Relaxed structures: TiSe

In TiSe, one Ti atom in 18 was replaced by Ge or Y. All runs used one cell of 36 atoms, in which the atoms and the lattice relaxed.

TiSe (P63/mmc), relaxed in GAM (VASP):
{"group": "P6_3/mmc", "cell": {"a": 3.347, "c": 7.08}, "sites": [["Se", "2c", "1/3", "2/3", 0.25], ["Ti", "2a", 0, 0, 0]]}

Ge substituting for Ti in TiSe (P63/mmc), 1 in 18, relaxed in r2SCAN (our DFT code):
{"group": "R-3m", "cell": {"a": 10.419, "c": 20.194}, "sites": [["Ge", "3a", 0, 0, 0], ["Se", "18h", 0.101, 0.5505, 0.5824], ["Se", "18h", 0.1097, 0.2194, 0.5844], ["Se", "18h", 0.11, 0.2199, 0.2467], ["Ti", "3b", 0, 0, 0.5], ["Ti", "6c", 0, 0, 0.1633], ["Ti", "6c", 0, 0, 0.3312], ["Ti", "18f", 0, 0.3527, 0], ["Ti", "18g", 0, 0.3303, 0.5]]}

Ge substituting for Ti in TiSe (P63/mmc), 1 in 18, relaxed in PBEsol (our DFT code):
{"group": "R-3m", "cell": {"a": 10.158, "c": 20.322}, "sites": [["Ge", "3a", 0, 0, 0], ["Se", "18h", 0.1038, 0.5519, 0.5799], ["Se", "18h", 0.1101, 0.2202, 0.5849], ["Se", "18h", 0.1107, 0.5553, 0.9158], ["Ti", "3b", 0, 0, 0.5], ["Ti", "6c", 0, 0, 0.1659], ["Ti", "6c", 0, 0, 0.3317], ["Ti", "18f", 0, 0.3393, 0], ["Ti", "18g", 0, 0.3268, 0.5]]}

Ge substituting for Ti in TiSe (P63/mmc), 1 in 18, relaxed in GAM (VASP) (doubtful: it relaxed to a cell whose proportions differ from the given one's by over 8%):
{"group": "R-3m", "cell": {"a": 10.167, "c": 21.294}, "sites": [["Ge", "3a", 0, 0, 0], ["Se", "18h", 0.1025, 0.5513, 0.5792], ["Se", "18h", 0.1098, 0.2196, 0.5856], ["Se", "18h", 0.1111, 0.2222, 0.2482], ["Ti", "3b", 0, 0, 0.5], ["Ti", "6c", 0, 0, 0.1644], ["Ti", "6c", 0, 0, 0.3313], ["Ti", "18f", 0, 0.3452, 0], ["Ti", "18g", 0, 0.3229, 0.5]]}

Ge substituting for Ti in TiSe (P63/mmc), 1 in 18, relaxed in HSE06 (our DFT code):
{"group": "R-3m", "cell": {"a": 10.226, "c": 20.372}, "sites": [["Ge", "3a", 0, 0, 0], ["Se", "18h", 0.101, 0.5505, 0.5822], ["Se", "18h", 0.1097, 0.2194, 0.5847], ["Se", "18h", 0.11, 0.2201, 0.2467], ["Ti", "3b", 0, 0, 0.5], ["Ti", "6c", 0, 0, 0.1633], ["Ti", "6c", 0, 0, 0.3309], ["Ti", "18f", 0, 0.354, 0], ["Ti", "18g", 0, 0.3276, 0.5]]}

Y substituting for Ti in TiSe (P63/mmc), 1 in 18, relaxed in r2SCAN (our DFT code):
{"group": "R-3m", "cell": {"a": 10.377, "c": 20.355}, "sites": [["Se", "18h", 0.1018, 0.5509, 0.5787], ["Se", "18h", 0.1098, 0.5549, 0.9159], ["Se", "18h", 0.11, 0.22, 0.5854], ["Ti", "3b", 0, 0, 0.5], ["Ti", "6c", 0, 0, 0.1668], ["Ti", "6c", 0, 0, 0.3311], ["Ti", "18f", 0, 0.3369, 0], ["Ti", "18g", 0, 0.3216, 0.5], ["Y", "3a", 0, 0, 0]]}

Y substituting for Ti in TiSe (P63/mmc), 1 in 18, relaxed in PBEsol (our DFT code):
{"group": "R-3m", "cell": {"a": 10.159, "c": 20.389}, "sites": [["Se", "18h", 0.1018, 0.5509, 0.5792], ["Se", "18h", 0.1102, 0.2204, 0.5848], ["Se", "18h", 0.1103, 0.5551, 0.916], ["Ti", "3b", 0, 0, 0.5], ["Ti", "6c", 0, 0, 0.1666], ["Ti", "6c", 0, 0, 0.3316], ["Ti", "18f", 0, 0.3367, 0], ["Ti", "18g", 0, 0.3249, 0.5], ["Y", "3a", 0, 0, 0]]}

Y substituting for Ti in TiSe (P63/mmc), 1 in 18, relaxed in GAM (VASP):
{"group": "R-3m", "cell": {"a": 10.151, "c": 21.377}, "sites": [["Se", "18h", 0.1024, 0.5512, 0.5784], ["Se", "18h", 0.1101, 0.2202, 0.585], ["Se", "18h", 0.1104, 0.5552, 0.9157], ["Ti", "3b", 0, 0, 0.5], ["Ti", "6c", 0, 0, 0.1665], ["Ti", "6c", 0, 0, 0.3316], ["Ti", "18f", 0, 0.3384, 0], ["Ti", "18g", 0, 0.3224, 0.5], ["Y", "3a", 0, 0, 0]]}

Y substituting for Ti in TiSe (P63/mmc), 1 in 18, relaxed in HSE06 (our DFT code):
{"group": "R-3m", "cell": {"a": 10.193, "c": 20.49}, "sites": [["Se", "18h", 0.102, 0.551, 0.5787], ["Se", "18h", 0.1102, 0.5551, 0.916], ["Se", "18h", 0.1103, 0.2205, 0.5851], ["Ti", "3b", 0, 0, 0.5], ["Ti", "6c", 0, 0, 0.1668], ["Ti", "6c", 0, 0, 0.3316], ["Ti", "18f", 0, 0.3363, 0], ["Ti", "18g", 0, 0.3224, 0.5], ["Y", "3a", 0, 0, 0]]}
